LiCu4S4 (P-3m1)

LiCu4S4 was derived from NaCu4S4 (P-3m1) by replacing Na by Li.

Method
r2SCAN: meta-GGA DFT (VASP), gave the structure
PBEsol: plane-wave DFT (VASP), relaxed for itself
PET-OMat-S: machine-learned potential, relaxed for itself

Computing times, on virtual CPUs of a shared Intel Xeon server
Method | k-points | One run
r2SCAN (VASP) | 9×9×3 | not given
r2SCAN (GPAW) | 9×9×3 | 90 s on 8 CPUs
PBEsol (VASP) | 9×9×3 | not given
PET-OMat-S | n/a | under 1 s on 1 CPU
One run is the wall time to compute the 9-atom cell from scratch, at fixed geometry with those k-points, plus any analysis of its bands, orbitals and charges, which differs between methods.

The formation energy's elemental references include the S8 molecule. The density of states is a broadened average over interpolated bands, and can be 20% or more from the value at the Fermi level itself.

Structure
The crystal is trigonal (P-3m1). Its primitive cell in POSCAR format:
LiCu4S4
1.0
1.8892 -3.2721 0
1.8892 3.2721 0
0 0 11.5323
Li S Cu
1 4 4
Direct
0 0 0.5
0 0 0.9092
0 0 0.0908
0.3333 0.6667 0.6425
0.6667 0.3333 0.3575
0.3333 0.6667 0.845
0.6667 0.3333 0.155
0.6667 0.3333 0.6691
0.3333 0.6667 0.3309

Stability
At 0 K, PET-OMat-S finds no imaginary vibration in a supercell of 36 atoms.

Properties
Property | r2SCAN | PBEsol | PET-OMat-S
Formation energy (eV/atom) | −0.500 | −0.432 | −0.386
Volume per atom (Å³) | 15.84 | 15.39 | 16.13
Bulk modulus (GPa) | n/a | n/a | 52
Density of states at E_F (states/eV per atom) | 0.24 | 0.25 | n/a

It has no band gap in r2SCAN, and the states at the Fermi level are mainly Cu d and S p.